Cu4Hg2Si2Te7S (P1)

This crystal was modelled from Cu2HgSiS4 (Pmn21) by replacing 87.5% of the S by Te in an ordered pattern.

VASP relaxed the cell in HSE06, with PBE PAW potentials (Si, S, Cu, Te_GW, Hg), a 500 eV cutoff, Gaussian smearing of 0.02 eV, 25% exact exchange screened at 0.2 1/Å, and energies, forces and stresses corrected to twice the k-points along each axis by r2SCAN's change. A copy was also relaxed with r2SCAN (VASP).

Computing times, on virtual CPUs of a shared Intel Xeon server
Method | k-points | One run
HSE06 (VASP) | 2×2×2 | 7 min on 16 CPUs
r2SCAN (VASP) | 3×4×4 | 4.5 min on 16 CPUs
r2SCAN0 (VASP) | 2×2×2 | 3.6 min on 16 CPUs
One run is the wall time to compute the 16-atom cell from scratch, at fixed geometry with those k-points, plus any analysis of its bands, orbitals and charges, which differs between methods. Semilocal runs correct the energies, forces and stresses of HSE06 (VASP) for a coarse k-mesh, and a single run's time leaves them out.

Spin-orbit coupling is left out of the properties listed below, though the crystal holds Hg and Te. The formation energy's elemental references include the S8 molecule. The HSE06 k-mesh is coarse, which can put its gap about 0.1 eV off.

The crystal is triclinic (P1). Its primitive cell in fractional coordinates:
a, b, c = 8.593, 7.251, 6.988 Å; α, β, γ = 90.02°, 90.55°, 90.57°
Si 0.9795 0.3092 0.9834
Si 0.5037 0.6723 0.4916
Te 0.9937 0.6483 0.8948
Te 0.5144 0.3345 0.4079
Te 0.9993 0.2866 0.3469
Te 0.5129 0.7101 0.8524
Te 0.221 0.1479 0.858
Te 0.2692 0.8359 0.3598
Te 0.7339 0.8527 0.3667
S 0.7776 0.1706 0.8779
Cu 0.251 0.8116 0.9907
Cu 0.2568 0.1723 0.4904
Cu 0.7638 0.869 0.9913
Cu 0.764 0.1679 0.5486
Hg 0.9966 0.6465 0.4925
Hg 0.4626 0.3646 0.0141

Method | Band gap (eV) | Formation energy (eV/atom) | Volume per atom (Å³)
HSE06 | 1.11 | −0.257 | 27.21
r2SCAN | 0.47 | −0.178 | 26.97

In HSE06 the gap is direct; the valence edge is mainly Te p and Cu d. r2SCAN0 typically makes a semiconductor's gap 0.7 eV too wide. The hybrid r2SCAN0 in the program VASP disagrees on the band gap, giving 1.92 eV. PBEsol in the program Quantum ESPRESSO disagrees on the band gap, giving 0.05 eV.

At 0 K, the machine-learned potential PET-MAD-S 1.6+D3(BJ) finds no imaginary vibration in a supercell of 32 atoms. Its HSE06 energy of mixing from Cu2HgSiS4 and Cu2HgSiTe4 in the Pmn21 structure is +15 meV/atom.